Relaxed structures: Sn2Si3GeN8

In Sn2Si3GeN8, one Sn atom in 4 (site 1 of 2) was replaced by In, Sb or Hf. All runs used one cell of 28 atoms, in which the atoms and the lattice relaxed.

In substituting for Sn (site 1 of 2) in Sn2Si3GeN8 (Pm), 1 in 4, relaxed in r2SCAN:
28
Lattice="0 -6.1554 0 7.9075 0 0.1029 -3.8671 3.0777 7.1285" pbc="T T T"
N 2.53 -4.62 0.285
N 2.53 -1.536 0.285
Si 2.536 -3.078 1.24
Si 2.543 0 1.241
Si 5.718 0 1.737
Si 5.704 -3.078 1.762
N 4.039 0 2.086
N 4.02 -3.078 2.17
N 1.095 -3.078 2.264
N 1.097 0 2.272
N 6.413 -4.615 2.355
N 6.413 -1.54 2.355
Ge 0.273 -4.615 2.955
Ge 0.273 -1.541 2.955
Sn 3.813 -3.078 4.198
In 3.901 0 4.157
N 2.605 -1.545 4.429
N 2.605 1.545 4.429
N -0.14 -1.554 4.8
N -0.14 1.554 4.8
N -2.448 -3.078 5.311
N -2.391 0 5.348
Si -1.651 -1.536 5.668
Si -1.651 1.536 5.668
Sn 1.465 -1.543 6.051
Sn 1.465 1.543 6.051
N 2.027 -3.078 7.173
N 1.92 0 7.196

In substituting for Sn (site 1 of 2) in Sn2Si3GeN8 (Pm), 1 in 4, relaxed in PBEsol:
28
Lattice="0 -6.1561 0 7.8585 0 0.083 -3.8614 3.078 7.1513" pbc="T T T"
N 5.812 -3.078 0.068
N 2.521 -4.621 0.258
N 2.521 -1.535 0.258
Si 2.528 -3.078 1.211
Si 2.536 0 1.215
Si 5.706 -3.078 1.776
Si 5.719 0 1.753
N 4.026 0 2.077
N 1.098 -3.078 2.244
N 4.004 -3.078 2.154
N 1.1 0 2.251
N 6.401 -4.616 2.372
N 6.401 -1.54 2.372
Ge 0.328 -4.615 2.994
Ge 0.328 -1.541 2.994
In 3.808 0 4.137
Sn 3.725 -3.078 4.171
N 2.492 -1.545 4.394
N 2.492 1.545 4.394
N -0.162 -1.553 4.824
N -0.162 1.553 4.824
N -2.494 -3.078 5.316
N -2.446 0 5.358
Si -1.689 -1.535 5.666
Si -1.689 1.535 5.666
Sn 1.431 -1.544 6.094
Sn 1.431 1.544 6.094
N 2.051 -3.078 7.196

Sb substituting for Sn (site 1 of 2) in Sn2Si3GeN8 (Pm), 1 in 4, spin-polarized, relaxed in r2SCAN:
28
Lattice="0 -6.1528 0 7.87 0 0.2526 -3.7152 3.0764 7.0865" pbc="T T T"
N 2.584 -4.618 0.353
N 2.584 -1.534 0.353
Si 2.594 -3.076 1.328
Si 2.568 0 1.296
Si 5.706 -3.076 1.806
Si 5.722 0 1.77
N 4.044 0 2.146
N 4.055 -3.076 2.263
N 1.142 0 2.327
N 6.439 -4.614 2.388
N 1.164 -3.076 2.36
N 6.439 -1.538 2.388
Ge 0.273 -4.616 2.943
Ge 0.273 -1.536 2.943
Sb 4.05 0 4.211
Sn 3.941 -3.076 4.292
N 2.807 -1.471 4.552
N 2.807 1.471 4.552
N -0.095 -1.53 4.787
N -0.095 1.53 4.787
N -2.38 -3.076 5.388
N -2.404 0 5.577
Si -1.566 -1.534 5.727
Si -1.566 1.534 5.727
Sn 1.483 -1.53 6.067
Sn 1.483 1.53 6.067
N 2.107 -3.076 7.149
N 2.007 0 7.2

Sb substituting for Sn (site 1 of 2) in Sn2Si3GeN8 (Pm), 1 in 4, spin-polarized, relaxed in PBEsol:
28
Lattice="0 -6.155 0 7.8764 0 0.2498 -3.7206 3.0775 7.0819" pbc="T T T"
N 2.603 -4.619 0.336
N 2.603 -1.536 0.336
Si 2.605 -3.077 1.312
Si 2.579 0 1.281
Si 5.722 -3.077 1.826
Si 5.743 0 1.786
N 4.055 0 2.143
N 1.167 -3.078 2.336
N 4.06 -3.077 2.259
N 1.146 0 2.303
N 6.447 -4.618 2.417
N 6.447 -1.537 2.417
Ge 0.296 -4.618 2.949
Ge 0.296 -1.537 2.949
Sb 4.017 0 4.209
Sn 3.912 -3.078 4.291
N 2.751 -1.476 4.519
N 2.751 1.476 4.519
N -0.093 -1.532 4.786
N -0.093 1.532 4.786
N -2.4 -3.077 5.379
N -2.423 0 5.562
Si -1.577 -1.534 5.705
Si -1.577 1.534 5.705
Sn 1.47 -1.532 6.089
Sn 1.47 1.532 6.089
N 2.148 -3.077 7.153
N 2.054 0 7.204

Hf substituting for Sn (site 1 of 2) in Sn2Si3GeN8 (Pm), 1 in 4, relaxed in r2SCAN:
28
Lattice="0 -6.166 0 7.9316 0 0.1308 -3.8536 3.083 7.091" pbc="T T T"
N 2.562 -4.617 0.275
N 2.562 -1.549 0.275
Si 2.568 0 1.22
Si 2.567 -3.083 1.253
Si 5.714 0 1.723
Si 5.684 -3.083 1.778
N 4.043 0 2.09
N 4.02 -3.083 2.21
N 1.123 -3.083 2.288
N 1.127 0 2.274
N 6.415 -4.627 2.354
N 6.415 -1.539 2.354
Ge 0.247 -4.626 2.911
Ge 0.247 -1.54 2.911
Hf 3.905 0 4.127
Sn 3.867 -3.083 4.235
N 2.758 -1.497 4.565
N 2.758 1.497 4.565
N -0.117 -1.545 4.75
N -0.117 1.545 4.75
N -2.414 -3.083 5.293
N -2.398 0 5.27
Si -1.623 -1.526 5.619
Si -1.623 1.526 5.619
Sn 1.424 -1.546 6.045
Sn 1.424 1.546 6.045
N 2.06 -3.083 7.126
N 1.889 0 7.179

Hf substituting for Sn (site 1 of 2) in Sn2Si3GeN8 (Pm), 1 in 4, relaxed in PBEsol:
28
Lattice="0 -6.1656 0 7.9322 0 0.1321 -3.8527 3.0828 7.0881" pbc="T T T"
N 2.58 -4.616 0.264
N 2.58 -1.55 0.264
Si 2.581 -3.083 1.246
Si 2.58 0 1.213
Si 5.729 0 1.74
Si 5.701 -3.083 1.794
N 4.05 0 2.098
N 4.029 -3.083 2.212
N 1.133 -3.083 2.275
N 1.135 0 2.258
N 6.428 -4.627 2.37
N 6.428 -1.538 2.37
Ge 0.27 -4.626 2.915
Ge 0.27 -1.54 2.915
Hf 3.879 0 4.127
Sn 3.844 -3.083 4.237
N 2.716 -1.497 4.544
N 2.716 1.497 4.544
N -0.12 -1.543 4.748
N -0.12 1.543 4.748
N -2.432 -3.083 5.29
N -2.424 0 5.264
Si -1.635 -1.525 5.605
Si -1.635 1.525 5.605
Sn 1.409 -1.546 6.062
Sn 1.409 1.546 6.062
N 2.085 -3.083 7.13
N 1.927 0 7.182
